Li4TeSeO6 (P1)

This crystal was derived from Li2TeO3 (Cc; itself made from Ag2TeS3 by substitution) by making a 1 + 1 superlattice of Te and Se (001) planes (on the ordered crystal's own axes).

Method
Structure relaxed by LDA in the program VASP. Also run on that structure: the hybrid HSE06@PBE (GPAW). Relaxed separately: the machine-learned potential SevenNet-0.

Computing times, on virtual CPUs of a shared server
Method | k-points | One run
LDA (VASP) | 6×6×5 | not given
r2SCAN (VASP) | 6×6×5 | not given
HSE06@PBE (GPAW) | 4×4×3 | 5.8 min on 4 CPUs
SevenNet-0 | n/a | under 1 s on 1 CPU
One run is the wall time to compute the 12-atom cell from scratch, at fixed geometry with those k-points, plus any analysis of its bands, orbitals and charges, which differs between methods.

Spin-orbit coupling is left out of the properties listed below, though the crystal holds Te.

Properties
Property | Method and value
Band gap (eV) | LDA gives 3.10, HSE06@PBE gives 4.41
Formation energy (eV/atom) | LDA gives −1.836, SevenNet-0 gives −1.592
Volume per atom (Å³) | LDA gives 11.30, SevenNet-0 gives 12.82
Bulk modulus (GPa) | SevenNet-0 gives 39
Harmonic-mean electron mass (m_e) | LDA gives 1.027

In LDA the gap is indirect; the valence edge is mainly O p.

Stability
At 0 K, SevenNet-0 finds no imaginary vibration in a supercell of 48 atoms.

Structure
The crystal is triclinic (P1). Its primitive cell in POSCAR format:
Li4TeSeO6
1.0
5.2065 -0.0311 0.0098
-2.5776 4.676 -0.0224
1.1888 2.0546 5.5803
Li O Se Te
4 6 1 1
Direct
0.1058 0.1871 0.8959
0.4014 0.8403 0.92
0.1784 0.091 0.4273
0.8236 0.3898 0.4402
0.3986 0.1857 0.0508
0.1508 0.3727 0.5633
0.8005 0.7309 0.4712
0.7391 0.7802 0.972
0.4335 0.9839 0.5961
0.9735 0.4393 0.0911
0.7781 0.5003 0.9037
0.4964 0.7784 0.3863

Li has 4 O at 1.88 to 2.22 Å; Te has 3 O at 1.87 to 1.92 Å; Se has 3 O at 1.72 to 1.75 Å.